Tetragonal CuScF2I2 from first principles

CuScF2I2 was built from CuAlF2Cl2 (P4mm; itself made from PbFCl by substitution) by replacing Al by In, then replacing In by Sc, then replacing Cl by I.

PBE+D3(BJ): plane-wave DFT (VASP), gave the structure

Computing times, on virtual CPUs of a shared server
Method | k-points | One run
PBE+D3(BJ) (VASP) | 9×9×4 | 4.4 min on 1 CPU
One run is the wall time to compute the 6-atom cell from scratch, at fixed geometry with those k-points, plus any analysis of its bands, orbitals and charges, which differs between methods.

A machine-learned potential finds that this structure, once disturbed, distorts and gains at least 104 meV per atom. Spin-orbit coupling is left out of the properties listed below, though the crystal holds I. The formation energy's elemental references include the I2 molecule.

Band gap (eV): PBE+D3(BJ) gives 0.13
Formation energy (eV/atom): PBE+D3(BJ) gives −2.029
Volume per atom (Å³): PBE+D3(BJ) gives 21.30

The crystal is tetragonal (P4mm). Its primitive cell in extended XYZ format, in Å:
6
Lattice="3.8659 0 0 0 3.8659 0 0 0 8.552" pbc="T T T"
F 1.933 0 8.081
F 0 1.933 8.081
Sc 0 0 7.517
I 1.933 1.933 5.44
I 0 0 2.233
Cu 1.933 1.933 2.856